Relaxed structures: CsRbI8

Biaxial strain was applied to CsRbI8 in the (001) plane. Positive strain is tensile. Indices refer to the conventional cell of the ordered crystal (Pc). The atoms and the rest of the lattice relaxed, so that the only stress is the imposed one.

CsRbI8 (Pc), -2% biaxial strain in the (001) plane, relaxed in PBE (VASP):
{"group": "Pc", "cell": {"a": 10.514, "b": 8.952, "c": 11.803, "beta": 113.87}, "sites": [["Cs", "2a", 0.7353, 0.3689, 0.3026], ["I", "2a", 0.0745, 0.1299, 0.3483], ["I", "2a", 0.128, 0.4561, 0.1092], ["I", "2a", 0.3361, 0.2746, 0.0517], ["I", "2a", 0.451, 0.394, 0.5106], ["I", "2a", 0.5405, 0.1044, 0.4808], ["I", "2a", 0.6547, 0.2325, 0.9361], ["I", "2a", 0.8719, 0.056, 0.8909], ["I", "2a", 0.9419, 0.3523, 0.6684], ["Rb", "2a", 0.266, 0.1293, 0.7014]]}

CsRbI8 (Pc), -1% biaxial strain in the (001) plane, relaxed in PBE (VASP):
{"group": "Pc", "cell": {"a": 10.62, "b": 9.043, "c": 11.647, "beta": 113.26}, "sites": [["Cs", "2a", 0.7355, 0.3644, 0.3005], ["I", "2a", 0.0749, 0.1248, 0.3518], ["I", "2a", 0.1282, 0.4586, 0.1086], ["I", "2a", 0.3381, 0.2832, 0.0508], ["I", "2a", 0.451, 0.3903, 0.5096], ["I", "2a", 0.5392, 0.1029, 0.4796], ["I", "2a", 0.6537, 0.2336, 0.9337], ["I", "2a", 0.8708, 0.0583, 0.8914], ["I", "2a", 0.942, 0.3544, 0.6685], ["Rb", "2a", 0.2666, 0.1346, 0.7055]]}

CsRbI8 (Pc), +1% biaxial strain in the (001) plane, relaxed in PBE (VASP):
{"group": "Pc", "cell": {"a": 10.834, "b": 9.226, "c": 11.389, "beta": 112.36}, "sites": [["Cs", "2a", 0.7357, 0.3608, 0.2991], ["I", "2a", 0.0723, 0.1176, 0.3532], ["I", "2a", 0.132, 0.4611, 0.1097], ["I", "2a", 0.3425, 0.2951, 0.0518], ["I", "2a", 0.4515, 0.3853, 0.5085], ["I", "2a", 0.5365, 0.1026, 0.4771], ["I", "2a", 0.6514, 0.2285, 0.9311], ["I", "2a", 0.8676, 0.0588, 0.8907], ["I", "2a", 0.9447, 0.36, 0.6697], ["Rb", "2a", 0.2658, 0.1416, 0.7092]]}

CsRbI8 (Pc), +2% biaxial strain in the (001) plane, relaxed in PBE (VASP):
{"group": "Pc", "cell": {"a": 10.943, "b": 9.317, "c": 11.307, "beta": 111.97}, "sites": [["Cs", "2a", 0.7361, 0.3539, 0.2985], ["I", "2a", 0.0718, 0.1099, 0.3562], ["I", "2a", 0.134, 0.4621, 0.1098], ["I", "2a", 0.346, 0.3041, 0.0518], ["I", "2a", 0.4516, 0.3794, 0.5071], ["I", "2a", 0.5346, 0.099, 0.4745], ["I", "2a", 0.6503, 0.2303, 0.9292], ["I", "2a", 0.8662, 0.0631, 0.8914], ["I", "2a", 0.9448, 0.3659, 0.6699], ["Rb", "2a", 0.2645, 0.1479, 0.7117]]}

CsRbI8 (Pc), +2% biaxial strain in the (001) plane, other dimensions held, relaxed in PBE (VASP):
{"group": "Pc", "cell": {"a": 10.941, "b": 9.317, "c": 11.544, "beta": 113.2}, "sites": [["Cs", "2a", 0.7383, 0.3536, 0.297], ["I", "2a", 0.0729, 0.1074, 0.3611], ["I", "2a", 0.1338, 0.4629, 0.1081], ["I", "2a", 0.3453, 0.3073, 0.051], ["I", "2a", 0.4514, 0.3774, 0.5062], ["I", "2a", 0.5357, 0.0986, 0.4729], ["I", "2a", 0.6503, 0.2324, 0.9288], ["I", "2a", 0.8662, 0.0657, 0.893], ["I", "2a", 0.9438, 0.3676, 0.6668], ["Rb", "2a", 0.2622, 0.1471, 0.7152]]}
